Relaxed structures: W

The crystal structure of W was changed from Pm-3n to bcc or hcp. The composition was held, and the atoms and the lattice relaxed within each structure's symmetry.

W (Pm-3n), relaxed in LDA (our DFT code):
{"group": "Pm-3n", "cell": {"a": 5.003}, "sites": [["W", "2a", 0, 0, 0], ["W", "6c", 0, 0.5, 0.25]]}

W (Pm-3n), relaxed in vdW-DF2 (VASP):
{"group": "Pm-3n", "cell": {"a": 5.177}, "sites": [["W", "2a", 0, 0, 0], ["W", "6c", 0, 0.5, 0.25]]}

W (Pm-3n), relaxed in r2SCAN+SOC (our DFT code):
{"group": "Pm-3n", "cell": {"a": 5.056}, "sites": [["W", "2a", 0, 0, 0], ["W", "6c", 0, 0.5, 0.25]]}

W (Im-3m), relaxed in vdW-DF2 (VASP):
{"group": "Im-3m", "cell": {"a": 3.244}, "sites": [["W", "2a", 0, 0, 0]]}

W (Im-3m), relaxed in r2SCAN+SOC (our DFT code):
{"group": "Im-3m", "cell": {"a": 3.17}, "sites": [["W", "2a", 0, 0, 0]]}

W (P63/mmc), unstable to distortion according to a learned potential, relaxed in r2SCAN (our DFT code):
{"group": "P6_3/mmc", "cell": {"a": 2.755, "c": 4.956}, "sites": [["W", "2c", "1/3", "2/3", 0.25]]}

W (P63/mmc), unstable to distortion according to a learned potential, relaxed in LDA (our DFT code):
{"group": "P6_3/mmc", "cell": {"a": 2.734, "c": 4.858}, "sites": [["W", "2c", "1/3", "2/3", 0.25]]}

W (P63/mmc), unstable to distortion according to a learned potential, relaxed in vdW-DF2 (VASP):
{"group": "P6_3/mmc", "cell": {"a": 2.83, "c": 5.05}, "sites": [["W", "2c", "1/3", "2/3", 0.25]]}

W (P63/mmc), unstable to distortion according to a learned potential, relaxed in r2SCAN+SOC (our DFT code):
{"group": "P6_3/mmc", "cell": {"a": 2.761, "c": 4.945}, "sites": [["W", "2c", "1/3", "2/3", 0.25]]}

W (P63/mmc), unstable to distortion according to a learned potential, relaxed in HSE06 (our DFT code):
{"group": "P6_3/mmc", "cell": {"a": 2.743, "c": 4.974}, "sites": [["W", "2c", "1/3", "2/3", 0.25]]}
